Computed properties of TiAg3 (Imm2)

TiAg3 was modelled from Ti (P63/mmc) by replacing 75% of the Ti by Ag in an ordered pattern.

How was it computed?
We optimised the atoms and lattice with plane-wave PBE in VASP, keeping the symmetry. For comparison we relaxed it with the machine-learned potential PET-MAD-S 1.6.

Computing times, on virtual CPUs of a shared server
Method | k-points | One run
PBE (VASP) | 18×18×18 | 3.9 min on 2 CPUs
PET-MAD-S 1.6 | n/a | under 1 s on 1 CPU
One run is the wall time to compute the 4-atom cell from scratch, at fixed geometry with those k-points, plus any analysis of its bands, orbitals and charges, which differs between methods.

The density of states is a broadened average over interpolated bands, and can be 20% or more from the value at the Fermi level itself.

What does the calculation predict?
Property | PBE | PET-MAD-S 1.6
Formation energy (eV/atom) | 0.146 | 0.146
Volume per atom (Å³) | 17.61 | 17.01
Bulk modulus (GPa) | n/a | 101
Density of states within 0.4 eV of E_F (states/eV per atom) | 0.96 | n/a

It has no band gap in PBE, and the states at the Fermi level are mainly Ti d.

What is known of its stability?
At 0 K, PET-MAD-S 1.6 finds no imaginary vibration in a supercell of 64 atoms. In PBE it is unstable against its elements.

Where are the atoms?
The crystal is orthorhombic (Imm2). Its primitive cell in extended XYZ format, in Å:
4
Lattice="-2.8639 0 0 0 5.0538 0 1.4319 -2.5269 -4.8659" pbc="T T T"
Ag -1.432 -0.933 -3.648
Ag 0 1.594 -3.65
Ag 0 3.446 -1.216
Ti -1.432 0.947 -1.216